Crystal record: WCu6Ti5 (Cmmm)

This crystal was built from WRu6Al5 (Cmmm) by replacing Al by Ti, then replacing Ru by Cu.

Our DFT code relaxed the cell in r2SCAN, with our DFT code's soft PAW datasets, plane waves to 500 eV, Gaussian smearing of 0.1 eV. A copy was also relaxed with the hybrid HSE06 (our DFT code), PBEsol (our DFT code) and the machine-learned potential PET-OMat-S.

Computing times, on virtual CPUs of a shared AMD EPYC server
Method | k-points | One run
r2SCAN (our DFT code) | 8×8×5 | 98 s on 1 CPU
r2SCAN (VASP) | 8×8×5 | not given
PBEsol (our DFT code) | 8×8×5 | 64 s on 1 CPU
r2SCAN+D3(BJ) (our DFT code) | 8×8×5 | 97 s on 2 CPUs
HSE06 (our DFT code) | 8×8×5 | 72 s on 12 CPUs
PET-OMat-S | n/a | under 1 s on 1 CPU
One run is the wall time to compute the 12-atom cell from scratch, at fixed geometry with those k-points, plus any analysis of its bands, orbitals and charges, which differs between methods.

A machine-learned potential finds that this structure, once disturbed, distorts and gains at least 11 meV per atom. HSE06 tends to make a metal's bands too wide and its moments too large, so a GGA is often nearer to measurement. The density of states is a broadened average over interpolated bands, and can be 20% or more from the value at the Fermi level itself.

Property | r2SCAN | HSE06 | PBEsol | PET-OMat-S
Formation energy (eV/atom) | 0.023 | 0.112 | 0.011 | 0.027
Volume per atom (Å³) | 14.13 | 14.27 | 13.88 | 14.44
Bulk modulus (GPa) | n/a | n/a | n/a | 135
Density of states within 0.4 eV of E_F (states/eV per atom) | 0.94 | 0.68 | 0.99 | n/a
Highest phonon at Γ (cm⁻¹) | n/a | n/a | 313 | 299

It has no band gap in r2SCAN, and the states at the Fermi level are mainly Ti d. It has none in HSE06 either.

At 0 K, PBEsol finds almost no stiffness against one strain. In r2SCAN it is unstable against its elements.

The crystal is orthorhombic (Cmmm). Its primitive cell in POSCAR format:
WCu6Ti5
1.0
2.1364 -6.4142 0
2.1364 6.4142 0
0 0 6.1877
Ti Cu W
5 6 1
Direct
0 0 0.5
0.6363 0.3637 0
0.3637 0.6363 0
0.673 0.327 0.5
0.327 0.673 0.5
0.5 0.5 0.2939
0.5 0.5 0.7061
0.8168 0.1832 0.2222
0.1832 0.8168 0.7778
0.1832 0.8168 0.2222
0.8168 0.1832 0.7778
0 0 0